Relaxed structures: Ga3Al3P2N4

In Ga3Al3P2N4, one P atom in 6 (next to 3 Al and 1 Ga) was replaced by C or Sb. All runs used one cell of 36 atoms, in which the atoms and the lattice relaxed.

C substituting for P (next to 3 Al and 1 Ga) in Ga3Al3P2N4 (Cm), 1 in 6, spin-polarized, relaxed in PBEsol (VASP):
36
Lattice="0 -5.7413 5.347 5.0482 -2.916 -5.3954 5.0482 2.916 5.3954" pbc="T T T"
P 5.048 -4.875 -3.377
N 3.302 -1.863 -3.326
N 6.795 -1.863 -3.326
Al 5.048 -2.569 -3.017
P 5.048 -2.904 -0.671
Ga 5.048 -5.117 0.082
Ga 3.155 -1.838 0.087
Ga 6.941 -1.838 0.087
P 5.048 1.033 1.991
C 5.048 -4.891 2.083
N 1.817 -4.702 2.062
N 8.28 -4.702 2.062
N 3.334 -1.891 2.084
N 6.762 -1.891 2.084
Al 5.048 -2.872 2.27
Al 3.327 -5.766 2.665
Al 6.769 -5.766 2.665
Al 1.931 -2.963 2.828
Al 8.166 -2.963 2.828
Al 3.113 -0.095 2.755
Al 6.984 -0.095 2.755
N 3.287 -5.812 4.614
N 6.81 -5.812 4.614
N 1.737 -2.9 4.731
N 8.36 -2.9 4.731
N 3.283 -0.033 4.651
N 6.814 -0.033 4.651
P 5.048 -2.835 4.772
Ga 5.048 -5.146 5.022
Ga 5.048 0.702 5.125
Ga 1.913 -4.696 5.449
Ga 8.184 -4.696 5.449
Ga 3.117 -1.777 5.501
Ga 6.98 -1.777 5.501
Al 5.048 -2.404 7.752
P 5.048 -2.776 10.046

Sb substituting for P (next to 3 Al and 1 Ga) in Ga3Al3P2N4 (Cm), 1 in 6, relaxed in PBEsol (VASP):
36
Lattice="0 -5.8571 5.4861 5.1283 -2.9144 -5.4711 5.1283 2.9144 5.4711" pbc="T T T"
P 5.128 -4.888 -3.363
N 3.31 -1.887 -3.357
N 6.947 -1.887 -3.357
Al 5.128 -2.509 -3.038
P 5.128 -2.853 -0.716
Ga 5.128 -5.194 -0.454
Ga 3.196 -1.867 0.135
Ga 7.061 -1.867 0.135
Sb 5.128 -4.887 2.052
N 1.759 -4.823 2.114
N 8.498 -4.823 2.114
N 3.314 -1.856 2.118
N 6.943 -1.856 2.118
P 5.128 0.909 2.08
Al 5.128 -2.385 2.495
Al 1.991 -3.057 2.828
Al 8.265 -3.057 2.828
Al 3.035 -6.02 2.921
Al 7.222 -6.02 2.921
Al 3.147 -0.116 2.866
Al 7.11 -0.116 2.866
N 1.839 -3.024 4.73
N 8.418 -3.024 4.73
N 3.297 -5.942 4.819
N 6.96 -5.942 4.819
P 5.128 -2.89 4.809
N 3.327 -0.084 4.787
N 6.93 -0.084 4.787
Ga 5.128 -5.21 5.225
Ga 5.128 0.652 5.261
Ga 1.928 -4.783 5.612
Ga 8.329 -4.783 5.612
Ga 3.193 -1.882 5.591
Ga 7.064 -1.882 5.591
Al 5.128 -2.589 7.906
P 5.128 -2.906 10.271
